Relaxed structures: Cu2HgGeS4

In Cu2HgGeS4, one Ge atom in 4 was replaced by Si, Ga or In. All runs used one cell of 32 atoms, in which the atoms and the lattice relaxed.

Cu2HgGeS4 (Pmn21), relaxed in r2SCAN+SOC (our DFT code):
{"group": "Pmn2_1", "cell": {"a": 7.687, "b": 6.544, "c": 6.31}, "sites": [["Cu", "4b", 0.2494, 0.8304, 0.0012], ["Ge", "2a", 0, 0.323, 0.0049], ["Hg", "2a", 0, 0.6546, 0.4963], ["S", "2a", 0, 0.2924, 0.6491], ["S", "2a", 0, 0.657, 0.094], ["S", "4b", 0.2304, 0.1557, 0.1392]]}

Cu2HgGeS4 (Pmn21), relaxed in r2SCAN0 (our DFT code):
{"group": "Pmn2_1", "cell": {"a": 7.692, "b": 6.553, "c": 6.311}, "sites": [["Cu", "4b", 0.2492, 0.8277, 0.0006], ["Ge", "2a", 0, 0.3226, 0.0047], ["Hg", "2a", 0, 0.6558, 0.4988], ["S", "2a", 0, 0.2964, 0.6535], ["S", "2a", 0, 0.6498, 0.0973], ["S", "4b", 0.2289, 0.1587, 0.135]]}

Cu2HgGeS4 (Pmn21), relaxed in LDA (CP2K):
{"group": "Pmn2_1", "cell": {"a": 7.566, "b": 6.438, "c": 6.216}, "sites": [["Cu", "4b", 0.249, 0.8301, 0.0006], ["Ge", "2a", 0, 0.3235, 0.0053], ["Hg", "2a", 0, 0.6527, 0.4971], ["S", "2a", 0, 0.2893, 0.6473], ["S", "2a", 0, 0.6604, 0.0936], ["S", "4b", 0.2314, 0.1534, 0.1404]]}

Si substituting for Ge in Cu2HgGeS4 (Pmn21), 1 in 4, relaxed in r2SCAN (our DFT code):
32
Lattice="0 -6.5185 6.3008 0 6.5222 6.3047 -7.6813 0.0019 6.3028" pbc="T T T"
S 0 1.895 2.205
Hg 0 -2.261 3.165
Cu -1.919 1.118 3.16
S -3.832 -1.886 5.364
S -1.703 1.066 5.456
S 0 -2.237 5.703
S 0 4.187 5.745
Ge 0 -4.421 6.267
Cu -5.77 -1.127 6.3
Cu -1.902 -1.089 6.297
Si 0 2.094 6.27
Hg -3.855 2.252 6.328
S 0 1.906 8.416
S -5.608 -1.002 8.578
S -2.067 -1.012 8.575
S -2.074 5.518 8.58
S -3.839 -4.283 8.874
S -3.843 2.238 8.876
Ge -3.842 -2.096 9.425
Cu -1.916 1.117 9.428
Ge -3.84 4.424 9.427
Hg 0 -2.253 9.495
Cu -5.762 1.12 9.463
S -5.922 -5.519 11.71
S -3.85 -1.885 11.667
S -1.76 1.001 11.712
S -5.978 1.068 11.759
Cu -5.78 -1.087 12.6
Cu -1.911 -1.125 12.603
Hg -3.826 2.254 12.63
S -5.614 -1.01 14.878
Cu -5.765 1.119 15.73

Si substituting for Ge in Cu2HgGeS4 (Pmn21), 1 in 4, relaxed in PBEsol (our DFT code):
32
Lattice="0 -6.472 6.2452 0 6.4776 6.251 -7.6192 0.0028 6.2481" pbc="T T T"
S 0 1.871 2.212
Hg 0 -2.255 3.131
Cu -1.907 1.107 3.136
S -3.801 -1.862 5.344
S -1.711 1.048 5.402
S 0 -2.188 5.648
S 0 4.186 5.692
Ge 0 -4.382 6.21
Cu -5.729 -1.115 6.245
Cu -1.884 -1.074 6.242
Si 0 2.084 6.213
Hg -3.827 2.249 6.268
S 0 1.886 8.368
S -5.58 -0.979 8.496
S -2.032 -0.99 8.494
S -2.039 5.496 8.499
S -3.808 -4.284 8.79
S -3.811 2.191 8.793
Ge -3.811 -2.088 9.342
Cu -1.9 1.107 9.346
Ge -3.808 4.387 9.345
Hg 0 -2.25 9.406
Cu -5.712 1.11 9.384
S -5.855 -5.494 11.599
S -3.818 -1.86 11.592
S -1.764 0.981 11.602
S -5.908 1.051 11.651
Cu -5.735 -1.071 12.49
Cu -1.89 -1.112 12.493
Hg -3.792 2.252 12.516
S -5.587 -0.988 14.742
Cu -5.719 1.11 15.594

Si substituting for Ge in Cu2HgGeS4 (Pmn21), 1 in 4, relaxed in r2SCAN+SOC (our DFT code):
32
Lattice="0 -6.5146 6.2958 0 6.5192 6.3006 -7.6608 0.0023 6.2982" pbc="T T T"
S 0 1.902 2.203
Hg 0 -2.262 3.163
Cu -1.914 1.116 3.159
S -3.822 -1.893 5.36
S -1.709 1.067 5.454
S 0 -2.235 5.693
S 0 4.186 5.734
Ge 0 -4.417 6.261
Cu -5.754 -1.124 6.297
Cu -1.897 -1.087 6.295
Si 0 2.094 6.263
Hg -3.846 2.255 6.323
S 0 1.916 8.41
S -5.599 -1.002 8.574
S -2.056 -1.013 8.572
S -2.062 5.514 8.576
S -3.828 -4.281 8.86
S -3.832 2.236 8.862
Ge -3.832 -2.097 9.418
Cu -1.91 1.116 9.423
Ge -3.829 4.419 9.42
Hg 0 -2.255 9.488
Cu -5.747 1.119 9.457
S -5.898 -5.513 11.703
S -3.839 -1.891 11.659
S -1.763 1.004 11.706
S -5.952 1.07 11.752
Cu -5.764 -1.085 12.593
Cu -1.907 -1.122 12.595
Hg -3.815 2.257 12.621
S -5.605 -1.01 14.87
Cu -5.75 1.118 15.721

Si substituting for Ge in Cu2HgGeS4 (Pmn21), 1 in 4, relaxed in r2SCAN0 (our DFT code):
32
Lattice="0 -6.5275 6.2919 0 6.5414 6.3063 -7.6671 0.007 6.2991" pbc="T T T"
S 0 1.933 2.18
Hg 0 -2.262 3.144
Cu -1.92 1.133 3.163
S -3.827 -1.921 5.336
S -1.699 1.084 5.476
S 0 -2.286 5.672
S 0 4.175 5.718
Ge 0 -4.426 6.262
Cu -5.763 -1.133 6.299
Cu -1.898 -1.103 6.297
Si 0 2.109 6.266
Hg -3.833 2.257 6.309
S 0 1.953 8.398
S -5.589 -1.022 8.6
S -2.07 -1.028 8.599
S -2.078 5.513 8.607
S -3.832 -4.236 8.833
S -3.835 2.298 8.841
Ge -3.833 -2.095 9.424
Cu -1.912 1.142 9.429
Ge -3.834 4.44 9.431
Hg 0 -2.251 9.476
Cu -5.747 1.14 9.462
S -3.84 -1.914 11.635
S -5.913 -5.494 11.729
S -1.754 1.04 11.736
S -5.968 1.091 11.775
Cu -5.769 -1.096 12.596
Cu -1.904 -1.126 12.598
Hg -3.834 2.264 12.608
S -5.597 -1.021 14.899
Cu -5.755 1.149 15.728

Si substituting for Ge in Cu2HgGeS4 (Pmn21), 1 in 4, relaxed in LDA (CP2K):
32
Lattice="0 -6.413 6.2022 0 6.4173 6.2067 -7.5426 0.0021 6.2044" pbc="T T T"
S 0 1.851 2.185
Hg 0 -2.238 3.115
Cu -1.889 1.099 3.117
S -3.764 -1.845 5.293
S -1.692 1.032 5.363
S 0 -2.178 5.612
S 0 4.146 5.648
Ge 0 -4.343 6.167
Cu -5.675 -1.11 6.204
Cu -1.867 -1.069 6.201
Si 0 2.064 6.169
Hg -3.786 2.23 6.225
S 0 1.864 8.305
S -5.519 -0.973 8.438
S -2.018 -0.98 8.436
S -2.023 5.442 8.44
S -3.77 -4.235 8.728
S -3.772 2.181 8.731
Hg 0 -2.232 9.338
Ge -3.772 -2.068 9.275
Cu -5.654 1.102 9.322
Cu -1.881 1.103 9.288
Ge -3.77 4.347 9.277
S -5.802 -5.444 11.524
S -3.778 -1.842 11.498
S -1.741 0.971 11.526
S -5.851 1.034 11.567
Cu -5.676 -1.067 12.406
Cu -1.868 -1.108 12.409
Hg -3.757 2.232 12.429
S -5.525 -0.978 14.641
Cu -5.662 1.105 15.493

Ga substituting for Ge in Cu2HgGeS4 (Pmn21), 1 in 4, relaxed in r2SCAN (our DFT code):
32
Lattice="0 -6.5517 6.3224 0 6.5586 6.3295 -7.6797 0.0034 6.326" pbc="T T T"
S 0 1.936 2.231
Cu -1.931 1.115 3.141
Hg 0 -2.305 3.177
S -3.848 -1.928 5.383
S -1.773 0.997 5.416
S 0 -2.239 5.742
S 0 4.336 5.752
Ge 0 -4.43 6.305
Cu -5.763 -1.098 6.307
Cu -1.922 -1.107 6.303
Ga 0 2.117 6.306
Hg -3.763 2.22 6.337
S -5.607 -1.011 8.598
S -2.075 -1.003 8.596
S 0 1.915 8.58
S -2.073 5.544 8.602
S -3.843 -4.29 8.89
S -3.836 2.265 8.893
Ge -3.837 -2.1 9.459
Cu -5.749 1.118 9.467
Cu -1.924 1.118 9.492
Ge -3.842 4.455 9.463
Hg 0 -2.232 9.578
S -3.832 -1.925 11.709
S -5.907 1 11.742
S -5.904 -5.511 11.783
S -1.776 1.044 11.787
Cu -5.758 -1.104 12.629
Cu -1.917 -1.094 12.633
Hg -3.917 2.223 12.663
S -5.605 -0.999 14.922
Cu -5.755 1.122 15.818

Ga substituting for Ge in Cu2HgGeS4 (Pmn21), 1 in 4, relaxed in PBEsol (our DFT code):
32
Lattice="0 -6.5062 6.2731 0 6.5118 6.279 -7.6148 0.0028 6.276" pbc="T T T"
S 0 1.916 2.24
Cu -1.916 1.099 3.116
Hg 0 -2.287 3.154
S -3.815 -1.91 5.369
S -1.772 0.983 5.368
S 0 -2.191 5.691
S 0 4.328 5.698
Ge 0 -4.393 6.254
Cu -5.715 -1.085 6.259
Cu -1.905 -1.094 6.256
Ga 0 2.109 6.255
Hg -3.741 2.219 6.285
S -5.578 -0.995 8.521
S -2.039 -0.985 8.52
S 0 1.899 8.531
S -2.037 5.514 8.524
S -3.812 -4.296 8.813
S -3.803 2.213 8.816
Ge -3.805 -2.096 9.384
Cu -5.698 1.101 9.392
Cu -1.909 1.102 9.418
Ge -3.81 4.413 9.387
Hg 0 -2.226 9.49
S -3.8 -1.907 11.645
S -5.843 0.986 11.644
S -5.836 -5.488 11.681
S -1.779 1.021 11.683
Cu -5.71 -1.091 12.532
Cu -1.9 -1.082 12.535
Hg -3.874 2.222 12.561
S -5.576 -0.982 14.796
Cu -5.706 1.105 15.694

Ga substituting for Ge in Cu2HgGeS4 (Pmn21), 1 in 4, relaxed in r2SCAN+SOC (our DFT code):
32
Lattice="0 -6.55 6.3165 0 6.5565 6.3232 -7.6663 0.0032 6.3199" pbc="T T T"
S 0 1.943 2.231
Cu -1.928 1.113 3.139
Hg 0 -2.308 3.175
S -3.841 -1.935 5.381
S -1.776 1 5.414
S 0 -2.236 5.728
S 0 4.337 5.736
Ge 0 -4.425 6.298
Cu -5.753 -1.097 6.302
Cu -1.918 -1.105 6.298
Ga 0 2.12 6.298
Hg -3.759 2.224 6.33
S -5.603 -1.015 8.593
S -2.066 -1.006 8.591
S 0 1.922 8.574
S -2.063 5.538 8.596
S -3.837 -4.292 8.873
S -3.83 2.261 8.876
Ge -3.831 -2.104 9.449
Cu -5.739 1.116 9.459
Cu -1.921 1.116 9.484
Ge -3.835 4.45 9.453
Hg 0 -2.235 9.566
S -3.826 -1.931 11.7
S -5.89 1.004 11.734
S -5.889 -5.507 11.774
S -1.778 1.046 11.778
Cu -5.748 -1.102 12.618
Cu -1.913 -1.094 12.622
Hg -3.908 2.227 12.65
S -5.6 -1.003 14.911
Cu -5.745 1.119 15.803

Ga substituting for Ge in Cu2HgGeS4 (Pmn21), 1 in 4, relaxed in HSE06 (our DFT code):
32
Lattice="0 -6.5998 6.339 0 6.6039 6.3432 -7.7219 0.0021 6.3411" pbc="T T T"
S 0 1.978 2.224
Hg 0 -2.334 3.166
Cu -1.948 1.133 3.156
S -3.872 -1.97 5.379
S -1.791 1.017 5.455
S 0 -2.288 5.731
S 0 4.342 5.733
Ge 0 -4.456 6.325
Cu -5.804 -1.12 6.322
Cu -1.934 -1.125 6.318
Ga 0 2.132 6.317
Hg -3.792 2.238 6.326
S -5.637 -1.043 8.649
S -2.091 -1.033 8.646
S 0 1.946 8.594
S -2.085 5.558 8.651
S -3.866 -4.286 8.883
S -3.856 2.315 8.885
Ge -3.86 -2.12 9.48
Cu -5.774 1.135 9.497
Cu -1.935 1.141 9.522
Ge -3.862 4.482 9.482
Hg 0 -2.252 9.581
S -3.85 -1.968 11.72
S -5.943 -5.533 11.844
S -5.931 1.019 11.796
S -1.779 1.069 11.846
Cu -5.788 -1.123 12.659
Cu -1.918 -1.118 12.663
Hg -3.93 2.24 12.667
S -5.631 -1.031 14.987
Cu -5.787 1.143 15.864

Ga substituting for Ge in Cu2HgGeS4 (Pmn21), 1 in 4, relaxed in LDA (CP2K):
32
Lattice="0 -6.4503 6.2285 0 6.4538 6.2322 -7.5408 0.0018 6.2304" pbc="T T T"
S 0 1.893 2.213
Hg 0 -2.268 3.138
Cu -1.901 1.09 3.097
S -3.78 -1.892 5.316
S -1.757 0.967 5.327
S 0 -2.181 5.655
S 0 4.292 5.651
Ge 0 -4.356 6.21
Cu -5.661 -1.077 6.218
Cu -1.889 -1.089 6.215
Ga 0 2.092 6.209
Hg -3.71 2.205 6.239
S -5.519 -0.989 8.46
S -2.025 -0.976 8.459
S 0 1.877 8.467
S -2.021 5.463 8.462
S -3.776 -4.252 8.748
S -3.764 2.2 8.75
Ge -3.768 -2.079 9.313
Cu -5.64 1.092 9.327
Ge -3.773 4.373 9.315
Hg 0 -2.214 9.413
Cu -1.891 1.094 9.358
S -3.761 -1.89 11.546
S -5.784 -5.442 11.6
S -5.784 0.969 11.557
S -1.756 1.01 11.601
Cu -5.651 -1.088 12.446
Cu -1.88 -1.075 12.448
Hg -3.831 2.207 12.469
S -5.516 -0.974 14.69
Cu -5.65 1.096 15.589

In substituting for Ge in Cu2HgGeS4 (Pmn21), 1 in 4, relaxed in r2SCAN (our DFT code):
32
Lattice="0 -6.6 6.3602 0 6.5972 6.3572 -7.7231 -0.0014 6.3587" pbc="T T T"
S 0 1.949 2.255
Cu -1.961 1.099 3.104
Hg 0 -2.289 3.233
S -3.891 -1.969 5.403
S -1.898 0.915 5.379
S 0 4.519 5.72
S 0 -2.252 5.813
Cu -1.963 -1.157 6.338
Cu -5.773 -1.067 6.331
In 0 2.137 6.342
Ge 0 -4.456 6.356
Hg -3.776 2.238 6.379
S -5.639 -1.048 8.629
S -2.106 -1.008 8.638
S -2.084 5.551 8.627
S 0 1.92 8.787
S -3.874 -4.322 8.93
S -3.85 2.276 8.928
Ge -3.86 -2.126 9.504
Cu -5.762 1.098 9.463
Ge -3.864 4.472 9.502
Hg 0 -2.239 9.582
Cu -1.963 1.102 9.58
S -5.825 0.914 11.737
S -3.832 -1.97 11.762
S -5.93 -5.525 11.879
S -1.793 1.074 11.877
Cu -5.76 -1.159 12.697
Cu -1.95 -1.068 12.69
Hg -3.947 2.237 12.738
S -5.617 -1.009 14.997
Cu -5.76 1.101 15.939

In substituting for Ge in Cu2HgGeS4 (Pmn21), 1 in 4, relaxed in PBEsol (our DFT code):
32
Lattice="0 -6.5552 6.309 0 6.5504 6.304 -7.6565 -0.0024 6.3065" pbc="T T T"
S 0 1.928 2.262
Cu -1.945 1.083 3.078
Hg 0 -2.274 3.206
S -1.893 0.902 5.33
S -3.855 -1.947 5.389
S 0 4.506 5.664
S 0 -2.206 5.758
Ge 0 -4.421 6.301
Cu -5.724 -1.057 6.282
Cu -1.942 -1.144 6.29
In 0 2.129 6.288
Hg -3.749 2.239 6.324
S -5.609 -1.031 8.549
S -2.048 5.522 8.547
S -2.069 -0.989 8.559
S 0 1.902 8.729
S -3.815 2.223 8.849
S -3.842 -4.329 8.852
Ge -3.825 -2.122 9.426
Cu -5.712 1.08 9.385
Ge -3.831 4.431 9.423
Hg 0 -2.235 9.491
Cu -1.946 1.085 9.502
S -5.764 0.899 11.636
S -3.801 -1.95 11.695
S -5.859 -5.503 11.771
S -1.797 1.05 11.769
Cu -5.715 -1.146 12.597
Cu -1.932 -1.059 12.589
Hg -3.907 2.237 12.63
S -5.588 -0.992 14.866
Cu -5.711 1.083 15.808

In substituting for Ge in Cu2HgGeS4 (Pmn21), 1 in 4, relaxed in r2SCAN+SOC (our DFT code):
32
Lattice="0 -6.5993 6.354 0 6.596 6.3506 -7.7085 -0.0017 6.3523" pbc="T T T"
S 0 1.957 2.255
Cu -1.957 1.098 3.103
Hg 0 -2.292 3.229
S -3.884 -1.975 5.4
S -1.901 0.918 5.377
S 0 4.518 5.705
S 0 -2.25 5.797
Ge 0 -4.452 6.348
Cu -1.959 -1.156 6.333
Cu -5.762 -1.067 6.327
In 0 2.139 6.334
Hg -3.772 2.243 6.372
S -5.635 -1.051 8.624
S -2.097 -1.011 8.632
S -2.074 5.547 8.622
S 0 1.926 8.779
S -3.867 -4.324 8.912
S -3.842 2.273 8.911
Ge -3.853 -2.13 9.494
Cu -5.752 1.097 9.455
Ge -3.856 4.467 9.492
Hg 0 -2.242 9.57
Cu -1.959 1.1 9.571
S -5.807 0.917 11.73
S -3.825 -1.977 11.752
S -5.914 -5.523 11.869
S -1.795 1.075 11.868
Cu -5.75 -1.158 12.685
Cu -1.946 -1.068 12.679
Hg -3.937 2.242 12.724
S -5.611 -1.013 14.984
Cu -5.749 1.099 15.924

In substituting for Ge in Cu2HgGeS4 (Pmn21), 1 in 4, relaxed in HSE06 (our DFT code):
32
Lattice="0 -6.6465 6.3755 0 6.6409 6.3697 -7.7667 -0.0028 6.3726" pbc="T T T"
S 0 1.997 2.248
Cu -1.976 1.122 3.124
Hg 0 -2.325 3.221
S -3.916 -2.009 5.395
S -1.919 0.94 5.422
S 0 4.511 5.704
S 0 -2.301 5.799
Cu -5.818 -1.094 6.348
In 0 2.143 6.348
Ge 0 -4.478 6.376
Cu -1.977 -1.175 6.351
Hg -3.818 2.255 6.364
S -5.673 -1.079 8.683
S -2.124 -1.038 8.685
S -2.094 5.565 8.68
S 0 1.949 8.789
S -3.897 -4.316 8.92
S -3.87 2.328 8.917
Ge -3.884 -2.146 9.521
Cu -5.79 1.119 9.496
Ge -3.883 4.498 9.518
Hg 0 -2.248 9.586
Cu -1.972 1.128 9.608
S -3.851 -2.012 11.767
S -5.847 0.938 11.795
S -5.976 -5.551 11.936
S -1.791 1.093 11.933
Cu -5.789 -1.178 12.724
Cu -1.949 -1.097 12.72
Hg -3.948 2.252 12.737
S -5.642 -1.041 15.057
Cu -5.794 1.125 15.98

In substituting for Ge in Cu2HgGeS4 (Pmn21), 1 in 4, relaxed in LDA (CP2K):
32
Lattice="0 -6.4987 6.264 0 6.4943 6.2594 -7.5767 -0.0022 6.2617" pbc="T T T"
S 0 1.907 2.235
Cu -1.927 1.075 3.06
Hg 0 -2.261 3.187
S -3.817 -1.929 5.336
S -1.872 0.887 5.289
S 0 4.477 5.619
S 0 -2.195 5.718
Cu -5.663 -1.045 6.243
In 0 2.121 6.242
Ge 0 -4.382 6.257
Cu -1.924 -1.138 6.251
Hg -3.708 2.227 6.279
S -5.546 -1.024 8.49
S -2.052 -0.981 8.499
S -2.03 5.473 8.488
S 0 1.878 8.664
S -3.803 -4.286 8.788
S -3.773 2.211 8.786
Cu -5.649 1.073 9.322
Hg 0 -2.224 9.418
Ge -3.785 -2.106 9.356
Cu -1.929 1.078 9.444
Ge -3.792 4.39 9.354
S -3.759 -1.931 11.597
S -5.704 0.885 11.551
S -5.8 -5.453 11.692
S -1.777 1.044 11.689
Cu -5.653 -1.14 12.513
Cu -1.913 -1.047 12.505
Hg -3.868 2.225 12.541
S -5.525 -0.983 14.761
Cu -5.648 1.076 15.706
